Computed properties of Sn2TiGeSe8 (P-4)

This crystal was built from SnGeSe4 (I-4; itself made from GeSe2 by substitution) by making a 1 + 1 superlattice of Ge and Ti (001) planes.

Method
The geometry is from PBE (VASP, 500 eV cutoff) under symmetry constraints. Single-point runs followed with G0W0@PBE (VASP). Values from the machine-learned potential SevenNet-0+D3(BJ) follow a separate relaxation.

Computing times, on virtual CPUs of a shared server
Method | k-points | One run
PBE (VASP) | 4×4×3 | 7.6 min on 1 CPU
r2SCAN+rVV10 (VASP) | 4×4×3 | 6.2 min on 2 CPUs
HSEsol (VASP) | 2×2×1 | 4.8 min on 1 CPU
G0W0@PBE (VASP) | 2×2×1 | 20 min on 16 CPUs
SevenNet-0+D3(BJ) | n/a | under 1 s on 1 CPU
One run is the wall time to compute the 12-atom cell from scratch, at fixed geometry with those k-points, plus any analysis of its bands, orbitals and charges, which differs between methods.

The G0W0@PBE gap is rough, as its k-mesh is coarse.

Properties
Band gap (eV): PBE gives 0.91, G0W0@PBE gives 2.04
Formation energy (eV/atom): PBE gives −0.430, SevenNet-0+D3(BJ) gives −0.481
Volume per atom (Å³): PBE gives 32.14, SevenNet-0+D3(BJ) gives 26.95
Bulk modulus (GPa): SevenNet-0+D3(BJ) gives 27
Harmonic-mean electron mass (m_e): PBE gives 0.864

In PBE the gap is indirect; the valence edge is mainly Se p; the conduction edge is mainly Ti d and Se p.

Stability
At 0 K, SevenNet-0+D3(BJ) finds no imaginary vibration in a supercell of 48 atoms.

Structure
The crystal is tetragonal (P-4). Its primitive cell in fractional coordinates:
a, b, c = 6.133, 6.133, 10.256 Å; α, β, γ = 90°, 90°, 90°
Ti 0.5 0 0.25
Ge 0 0.5 0.75
Se 0.7417 0.2375 0.3698
Se 0.2446 0.7328 0.8674
Se 0.7375 0.7583 0.1302
Se 0.2328 0.2554 0.6326
Se 0.2625 0.2417 0.1302
Se 0.7672 0.7446 0.6326
Se 0.2583 0.7625 0.3698
Se 0.7554 0.2672 0.8674
Sn 0 0 0.9969
Sn 0.5 0.5 0.5031